Relaxed structures: NbMo

In NbMo, every Nb atom was replaced by Ti or Ta. Each began in the structure of NbMo, and the atoms and the lattice relaxed within its symmetry.

TaMo (Cmmm), relaxed in PBE:
{"group": "Cmmm", "cell": {"a": 3.232, "b": 4.668, "c": 4.477}, "sites": [["Mo", "2c", 0, 0.5, 0.5], ["Ta", "2a", 0, 0, 0]]}
